Hexagonal Sr2ZnCuAs2 from first principles

Sr2ZnCuAs2 was modelled from Sr2PdCuAs2 (P-6m2) by replacing Pd by Zn.

The geometry is from r2SCAN (our DFT code, 500 eV cutoff) under symmetry constraints. Values from the hybrid HSE06 (our DFT code) follow a separate relaxation.

Computing times, on virtual CPUs of a shared AMD EPYC server
Method | k-points | One run
r2SCAN (our DFT code) | 11×11×5 | 58 s on 1 CPU
TM (VASP) | 11×11×5 | not given
SCAN (GPAW) | 11×11×5 | not given
HSE06 (our DFT code) | 10×10×5 | 46 s on 8 CPUs
One run is the wall time to compute the 6-atom cell from scratch, at fixed geometry with those k-points, plus any analysis of its bands, orbitals and charges, which differs between methods.

The plasma energy is the unscreened one, from the bands' slopes on the Fermi surface, which was sampled on a fine grid of its own, and not on the k-mesh. It is not the plasmon's energy, which is shifted by transitions between bands. Among metals that have been measured, Drude fits to optical data mostly come within 10% of such values for simple and noble metals. They are up to about 40% lower for transition metals and their compounds, and lower still for strongly correlated ones. The mean over directions is a root mean square, and can be far from the value in any one direction: here the values in the basal plane and along c differ by a factor of up to 4.8. The product ρλ of resistivity and mean free path follows from the Fermi surface alone, which was sampled on a fine grid of its own, and not on the k-mesh. It assumes one mean free path λ for all electrons, and gives neither ρ nor λ by itself. The smaller it is, the less resistivity a thin film's or wire's surfaces add. As a guide to real films it is rough: among metals that have been measured, fits to resistivity against thickness match it for some, and are larger for most, at times tenfold. The mean over directions is a harmonic one, and can be far from the value in any one direction: here the values in the basal plane and along c differ more than tenfold. HSE06 tends to make a metal's bands too wide and its moments too large, so a GGA is often nearer to measurement.

Formation energy (eV/atom): r2SCAN gives −0.858, HSE06 gives −0.817
Volume per atom (Å³): r2SCAN gives 23.19, HSE06 gives 23.51
Drude plasma energy (mean over directions), in eV: r2SCAN gives 2.70
Resistivity times mean free path, ρλ (mean over directions), in 10⁻¹⁶ Ω m²: r2SCAN gives 28.6

It has no band gap in r2SCAN. It has none in HSE06 either.

At 0 K, PBEsol in our DFT code finds it unstable, with imaginary vibration at the zone centre (down to 36i cm⁻¹).

The crystal is hexagonal (P-6m2). Its primitive cell in fractional coordinates:
a, b, c = 4.214, 4.214, 9.05 Å; α, β, γ = 90°, 90°, 120°
Cu 0.6667 0.3333 0.5
As 0.3333 0.6667 0.5
As 0.6667 0.3333 0
Sr 0 0 0.2646
Sr 0 0 0.7354
Zn 0.3333 0.6667 0